Relaxed structures: Y4Se5S

In Y4Se5S, every Y atom was replaced by La or Lu. Each began in the structure of Y4Se5S, and the atoms and the lattice relaxed within its symmetry.

Y4Se5S (P-1), relaxed in PBEsol (our DFT code):
{"group": "P-1", "cell": {"a": 6.883, "b": 6.888, "c": 6.918, "alpha": 119.08, "beta": 99.09, "gamma": 99.94}, "sites": [["S", "1f", 0.5, 0, 0.5], ["Se", "1c", 0, 0.5, 0], ["Se", "2i", 0.0065, 0.1764, 0.3474], ["Se", "2i", 0.4981, 0.6554, 0.8251], ["Y", "2i", 0.2537, 0.2399, 0.7524], ["Y", "2i", 0.2541, 0.5956, 0.4152]]}

Y4Se5S (P-1), relaxed in SCAN+rVV10 (VASP):
{"group": "P-1", "cell": {"a": 6.942, "b": 6.952, "c": 6.971, "alpha": 99.15, "beta": 119.13, "gamma": 99.95}, "sites": [["S", "1g", 0, 0.5, 0.5], ["Se", "1d", 0.5, 0, 0], ["Se", "2i", 0.1772, 0.0059, 0.3493], ["Se", "2i", 0.3465, 0.5021, 0.1755], ["Y", "2i", 0.2391, 0.2536, 0.7526], ["Y", "2i", 0.405, 0.7459, 0.5854]]}

La4Se5S (P-1), relaxed in r2SCAN (our DFT code):
{"group": "P-1", "cell": {"a": 7.364, "b": 7.385, "c": 7.432, "alpha": 99.26, "beta": 100.26, "gamma": 116.94}, "sites": [["La", "2i", 0.231, 0.7641, 0.2525], ["La", "2i", 0.4018, 0.5862, 0.7456], ["S", "1g", 0, 0.5, 0.5], ["Se", "1d", 0.5, 0, 0], ["Se", "2i", 0.1912, 0.3739, 0.0131], ["Se", "2i", 0.37, 0.189, 0.5075]]}

La4Se5S (P-1), relaxed in SCAN+rVV10 (VASP):
{"group": "P-1", "cell": {"a": 7.32, "b": 7.335, "c": 7.39, "alpha": 99.11, "beta": 100.11, "gamma": 117.04}, "sites": [["La", "2i", 0.2305, 0.7636, 0.2525], ["La", "2i", 0.402, 0.5862, 0.7458], ["S", "1g", 0, 0.5, 0.5], ["Se", "1d", 0.5, 0, 0], ["Se", "2i", 0.1893, 0.3701, 0.0136], ["Se", "2i", 0.3669, 0.1873, 0.5083]]}

Lu4Se5S (P-1), relaxed in r2SCAN (our DFT code):
{"group": "P-1", "cell": {"a": 6.812, "b": 6.82, "c": 6.856, "alpha": 119.18, "beta": 99.23, "gamma": 100.03}, "sites": [["Lu", "2i", 0.2538, 0.2403, 0.7517], ["Lu", "2i", 0.2541, 0.5962, 0.4143], ["S", "1f", 0.5, 0, 0.5], ["Se", "1c", 0, 0.5, 0], ["Se", "2i", 0.0047, 0.177, 0.3493], ["Se", "2i", 0.4995, 0.6536, 0.8243]]}

Lu4Se5S (P-1), held on the lattice of Y4Se5S, relaxed in PBEsol (our DFT code):
{"group": "P-1", "cell": {"a": 6.883, "b": 6.887, "c": 6.918, "alpha": 119.08, "beta": 99.09, "gamma": 99.94}, "sites": [["Lu", "2i", 0.2535, 0.2389, 0.7523], ["Lu", "2i", 0.2546, 0.5984, 0.4132], ["S", "1f", 0.5, 0, 0.5], ["Se", "1c", 0, 0.5, 0], ["Se", "2i", 0.0057, 0.1807, 0.3569], ["Se", "2i", 0.4982, 0.6452, 0.8203]]}

Lu4Se5S (P-1), held on the lattice of Y4Se5S, relaxed in r2SCAN (our DFT code):
{"group": "P-1", "cell": {"a": 6.977, "b": 6.982, "c": 7.009, "alpha": 99.23, "beta": 118.87, "gamma": 100.06}, "sites": [["Lu", "2i", 0.2385, 0.253, 0.7535], ["Lu", "2i", 0.4005, 0.7452, 0.5878], ["S", "1g", 0, 0.5, 0.5], ["Se", "1d", 0.5, 0, 0], ["Se", "2i", 0.1834, 0.0045, 0.3628], ["Se", "2i", 0.3606, 0.501, 0.1825]]}
